Relaxed structures: Y5Pd2Ag

One point defect at a time was put into Y5Pd2Ag: Y vacancy (3-fold site); Pd vacancy; Ag vacancy. The perfect cell has 32 atoms. Its lattice was held, and the atoms relaxed.

Y5Pd2Ag (Fmmm), relaxed in r2SCAN:
{"group": "Fmmm", "cell": {"a": 10.991, "b": 10.991, "c": 13.481}, "sites": [["Ag", "8f", 0.25, 0.25, 0.25], ["Pd", "8g", 0.1332, 0, 0.5], ["Pd", "8h", 0, 0.1332, 0], ["Y", "8e", 0.25, 0.25, 0], ["Y", "16m", 0, 0.1612, 0.3583], ["Y", "16n", 0.1611, 0, 0.1418]]}

Y5Pd2Ag (Fmmm), relaxed in PBEsol:
{"group": "Fmmm", "cell": {"a": 10.914, "b": 10.914, "c": 13.122}, "sites": [["Ag", "8f", 0.25, 0.25, 0.25], ["Pd", "8g", 0.1321, 0, 0.5], ["Pd", "8h", 0, 0.132, 0], ["Y", "8e", 0.25, 0.25, 0], ["Y", "16m", 0, 0.1612, 0.3582], ["Y", "16n", 0.1612, 0, 0.1419]]}

A neutral Y vacancy (3-fold site) in Y5Pd2Ag (Fmmm), 32-atom cell, relaxed in r2SCAN:
31
Lattice="-3.8859 3.8859 -6.7405 3.8859 -3.8859 -6.7405 -7.7719 -7.7719 0" pbc="T T T"
Y -5.195 -6.642 -11.62
Y -2.495 -1.134 -11.558
Ag -7.758 -7.732 -10.117
Ag -3.809 -3.944 -10.039
Y -2.638 -6.524 -8.795
Y -5.159 -9.045 -8.749
Y -5.228 -1.342 -8.679
Y -2.678 1.208 -8.666
Y -6.331 -5.075 -8.592
Y -1.359 -2.687 -8.627
Y -7.736 -7.768 -6.881
Pd -8.813 -4.927 -6.881
Pd -2.935 -8.829 -6.818
Pd -4.943 -6.821 -6.818
Pd -0.939 -4.825 -6.786
Pd -6.742 -2.856 -6.729
Pd 1.11 -2.776 -6.737
Pd -2.86 -1.084 -6.743
Pd -4.969 1.026 -6.743
Y -0.402 -7.566 -6.294
Y -3.68 -4.288 -6.294
Y -5.165 -1.279 -4.965
Y -6.642 -5.195 -4.88
Y -2.645 1.241 -4.938
Y -5.023 -8.909 -4.808
Y -1.134 -2.495 -4.817
Ag -7.732 -7.758 -3.376
Ag -3.944 -3.809 -3.299
Y -5.075 -6.331 -1.851
Y -2.687 -1.359 -1.886
Y -7.768 -7.736 -0.141

A neutral Y vacancy (3-fold site) in Y5Pd2Ag (Fmmm), 32-atom cell, relaxed in PBEsol:
31
Lattice="-3.8588 3.8588 -6.5608 3.8588 -3.8588 -6.5608 -7.7176 -7.7176 0" pbc="T T T"
Y -5.153 -6.593 -11.302
Y -2.498 -1.148 -11.259
Ag -7.704 -7.685 -9.856
Ag -3.767 -3.922 -9.758
Y -5.093 -8.952 -8.474
Y -2.611 -6.469 -8.508
Y -5.205 -1.347 -8.48
Y -6.298 -5.051 -8.388
Y -1.327 -2.661 -8.399
Y -2.68 1.178 -8.443
Y -7.691 -7.7 -6.694
Pd -8.742 -4.883 -6.716
Pd -2.889 -8.742 -6.584
Pd -4.884 -6.748 -6.584
Pd -0.962 -4.821 -6.588
Pd -6.703 -2.844 -6.558
Pd 1.075 -2.783 -6.575
Pd -2.859 -1.064 -6.571
Pd -4.923 1 -6.571
Y -0.284 -7.569 -6.197
Y -3.711 -4.143 -6.197
Y -5.12 -1.261 -4.798
Y -2.609 1.25 -4.78
Y -5.046 -8.905 -4.675
Y -6.593 -5.153 -4.741
Y -1.148 -2.498 -4.698
Ag -7.685 -7.704 -3.295
Ag -3.922 -3.767 -3.197
Y -5.051 -6.298 -1.827
Y -2.661 -1.327 -1.838
Y -7.7 -7.691 -0.133

A neutral Pd vacancy in Y5Pd2Ag (Fmmm), 32-atom cell, relaxed in r2SCAN:
{"group": "Cmm2", "cell": {"a": 10.991, "b": 13.481, "c": 10.991}, "sites": [["Ag", "4c", 0.25, 0.25, 0.5017], ["Ag", "4c", 0.25, 0.25, 0.9968], ["Pd", "2a", 0, 0, 0.1157], ["Pd", "2a", 0, 0, 0.3839], ["Pd", "2b", 0, 0.5, 0.6188], ["Pd", "4d", 0.1329, 0.5, 0.2451], ["Pd", "4d", 0.1344, 0, 0.7521], ["Y", "4d", 0.2452, 0, 0.0016], ["Y", "4d", 0.248, 0, 0.5031], ["Y", "4e", 0, 0.143, 0.5894], ["Y", "4e", 0, 0.1435, 0.9089], ["Y", "4e", 0, 0.3559, 0.0877], ["Y", "4e", 0, 0.3595, 0.4101], ["Y", "8f", 0.1595, 0.3584, 0.7497], ["Y", "8f", 0.1616, 0.1416, 0.252]]}

A neutral Pd vacancy in Y5Pd2Ag (Fmmm), 32-atom cell, relaxed in PBEsol:
{"group": "Cmm2", "cell": {"a": 10.914, "b": 13.122, "c": 10.914}, "sites": [["Ag", "4c", 0.25, 0.25, 0.5018], ["Ag", "4c", 0.25, 0.25, 0.997], ["Pd", "2a", 0, 0, 0.1179], ["Pd", "2a", 0, 0, 0.3832], ["Pd", "2b", 0, 0.5, 0.6189], ["Pd", "4d", 0.1314, 0.5, 0.2447], ["Pd", "4d", 0.1336, 0, 0.7517], ["Y", "4d", 0.2459, 0, 0.0023], ["Y", "4d", 0.2494, 0, 0.5027], ["Y", "4e", 0, 0.1425, 0.9095], ["Y", "4e", 0, 0.1429, 0.5894], ["Y", "4e", 0, 0.3552, 0.0862], ["Y", "4e", 0, 0.3588, 0.4087], ["Y", "8f", 0.159, 0.3584, 0.7506], ["Y", "8f", 0.1615, 0.1418, 0.252]]}

A neutral Ag vacancy in Y5Pd2Ag (Fmmm), 32-atom cell, relaxed in r2SCAN:
{"group": "C222", "cell": {"a": 10.991, "b": 13.481, "c": 10.991}, "sites": [["Ag", "2b", 0, 0.5, 0], ["Ag", "2c", 0, 0.5, 0.5], ["Ag", "2d", 0, 0, 0.5], ["Pd", "4k", 0.25, 0.25, 0.1148], ["Pd", "4k", 0.25, 0.25, 0.3831], ["Pd", "8l", 0.1147, 0.2628, 0.7523], ["Y", "4g", 0, 0.2733, 0], ["Y", "4h", 0, 0.2693, 0.5], ["Y", "8l", 0.081, 0.1169, 0.2528], ["Y", "8l", 0.1029, 0.4013, 0.2495], ["Y", "8l", 0.2358, 0.1093, 0.5909], ["Y", "8l", 0.236, 0.1093, 0.9111]]}

A neutral Ag vacancy in Y5Pd2Ag (Fmmm), 32-atom cell, relaxed in PBEsol:
{"group": "C222", "cell": {"a": 10.914, "b": 13.122, "c": 10.914}, "sites": [["Ag", "2b", 0, 0.5, 0], ["Ag", "2c", 0, 0.5, 0.5], ["Ag", "2d", 0, 0, 0.5], ["Pd", "4k", 0.25, 0.25, 0.1166], ["Pd", "4k", 0.25, 0.25, 0.3819], ["Pd", "8l", 0.1164, 0.2618, 0.7524], ["Y", "4g", 0, 0.271, 0], ["Y", "4h", 0, 0.267, 0.5], ["Y", "8l", 0.0811, 0.116, 0.2529], ["Y", "8l", 0.1011, 0.4003, 0.2499], ["Y", "8l", 0.237, 0.1092, 0.5905], ["Y", "8l", 0.2375, 0.1091, 0.9115]]}
